Computed properties of MgCdGa (I-4m2)

MgCdGa was derived from MgCdSi (I-4m2; itself made from Al2Cu by substitution) by replacing Si by Ga.

GPAW relaxed the cell in PBEsol, with GPAW's PBE PAW data sets, plane waves to 550 eV, Gaussian smearing of 0.1 eV. A copy was also relaxed with the machine-learned potential SevenNet-0.

Computing times, on virtual CPUs of a shared server
Method | k-points | One run
PBEsol (GPAW) | 10×10×10 | 62 s on 2 CPUs
SevenNet-0 | n/a | under 1 s on 1 CPU
One run is the wall time to compute the 3-atom cell from scratch, at fixed geometry with those k-points, plus any analysis of its bands, orbitals and charges, which differs between methods.

A machine-learned potential finds that this structure, once disturbed, distorts and gains at least 153 meV per atom. Relaxed with PBEsol (VASP) in place of PBEsol (GPAW), this cell has proportions that differ by 4%, so its geometry is uncertain. The density of states is a broadened average over interpolated bands, and can be 20% or more from the value at the Fermi level itself. The Fermi velocity is from interpolated bands, which at times puts it 10 to 20% too low.

The crystal is tetragonal (I-4m2). Its primitive cell in JSON:
{"lattice_angstrom": [[-2.4114, 2.4114, 2.9353], [2.4114, -2.4114, 2.9353], [2.4114, 2.4114, -2.9353]], "species": ["Mg", "Ga", "Cd"], "fractional": [[0.5, 0.5, 0.0], [0.25, 0.75, 0.5], [0.75, 0.25, 0.5]]}

At 0 K, SevenNet-0 finds it unstable against strain. In PBEsol it is unstable against its elements.

Formation energy (eV/atom): PBEsol gives 0.149, SevenNet-0 gives 0.071
Volume per atom (Å³): PBEsol gives 22.76, SevenNet-0 gives 24.02
Density of states at E_F (states/eV per atom): PBEsol gives 0.43
Mean Fermi velocity (10⁵ m/s): PBEsol gives 11.1

It has no band gap in PBEsol.